Relaxed structures: ScCuO2

In ScCuO2, every O atom was replaced by S or Se. Each began in the structure of ScCuO2, and the atoms and the lattice relaxed within its symmetry.

ScCuO2 (R-3m), relaxed in N12 (VASP):
{"group": "R-3m", "cell": {"a": 3.193, "c": 16.99}, "sites": [["Cu", "3a", 0, 0, 0], ["O", "6c", 0, 0, 0.1075], ["Sc", "3b", 0, 0, 0.5]]}

ScCuS2 (R-3m), relaxed in N12 (VASP):
{"group": "R-3m", "cell": {"a": 3.734, "c": 20.812}, "sites": [["Cu", "3a", 0, 0, 0], ["S", "6c", 0, 0, 0.1016], ["Sc", "3b", 0, 0, 0.5]]}

ScCuS2 (R-3m), relaxed in HISS (our DFT code):
{"group": "R-3m", "cell": {"a": 3.8, "c": 20.987}, "sites": [["Cu", "3a", 0, 0, 0], ["S", "6c", 0, 0, 0.102], ["Sc", "3b", 0, 0, 0.5]]}

ScCuSe2 (R-3m), relaxed in LDA (our DFT code):
{"group": "R-3m", "cell": {"a": 3.848, "c": 21.902}, "sites": [["Cu", "3a", 0, 0, 0], ["Sc", "3b", 0, 0, 0.5], ["Se", "6c", 0, 0, 0.1005]]}

ScCuSe2 (R-3m), relaxed in N12 (VASP):
{"group": "R-3m", "cell": {"a": 3.9, "c": 22.087}, "sites": [["Cu", "3a", 0, 0, 0], ["Sc", "3b", 0, 0, 0.5], ["Se", "6c", 0, 0, 0.1014]]}

ScCuSe2 (R-3m), relaxed in HISS (our DFT code):
{"group": "R-3m", "cell": {"a": 3.968, "c": 22.195}, "sites": [["Cu", "3a", 0, 0, 0], ["Sc", "3b", 0, 0, 0.5], ["Se", "6c", 0, 0, 0.1018]]}
